Computed properties of Mg6WSO12 (R-3)

Mg6WSO12 was derived from Mg3TeO6 (R-3) by replacing 50% of the Te by Se in an ordered pattern, then replacing Se by W, then replacing Te by S.

The geometry is from PBEsol (VASP, 520 eV cutoff) under symmetry constraints. Single-point runs followed with the hybrid HSE06@PBE (GPAW). Values from the machine-learned potential PET-OMAD-S follow a separate relaxation.

Computing times, on virtual CPUs of a shared server
Method | k-points | One run
PBEsol (VASP) | 4×4×4 | not given
r2SCAN (VASP) | 4×4×4 | not given
HSE06@PBE (GPAW) | 2×2×2 | 3.1 min on 4 CPUs
PET-OMAD-S | n/a | 1.1 s on 1 CPU
One run is the wall time to compute the 20-atom cell from scratch, at fixed geometry with those k-points, plus any analysis of its bands, orbitals and charges, which differs between methods.

Spin-orbit coupling is left out of the properties listed below, though the crystal holds W. The formation energy's elemental references include the S8 molecule.

Method | Band gap (eV) | Formation energy (eV/atom) | Volume per atom (Å³) | Bulk modulus (GPa)
PBEsol | 2.96 | −2.369 | 10.14 | 150
HSE06@PBE | 5.01 | n/a | n/a | n/a
PET-OMAD-S | n/a | n/a | 10.16 | 147

In PBEsol the gap is nearly direct; the valence edge is mainly O p; the conduction edge is mainly W d.

At 0 K, PBEsol finds no imaginary vibration at the zone centre.

The crystal is trigonal (R-3). Its primitive cell in extended XYZ format, in Å:
20
Lattice="4.2165 2.4344 3.2936 -4.2165 2.4344 3.2936 0 -4.8688 3.2936" pbc="T T T"
O -0.511 -1.263 5.954
O 1.349 0.189 5.954
O -0.838 1.074 5.954
O 0.511 1.263 3.926
O -1.349 -0.189 3.926
O 0.838 -1.074 3.926
O 3.561 0.949 4.312
O -2.603 2.609 4.312
O 0.958 3.559 5.568
O 2.603 -2.609 5.568
O -3.561 -0.949 5.568
O -0.958 -3.559 4.312
Mg -1.277 1.657 2.948
Mg 2.074 0.277 2.948
Mg 0.797 1.935 6.933
Mg -2.074 -0.277 6.933
Mg 1.277 -1.657 6.933
Mg -0.797 -1.935 2.948
W 0 0 0
S 0 0 4.94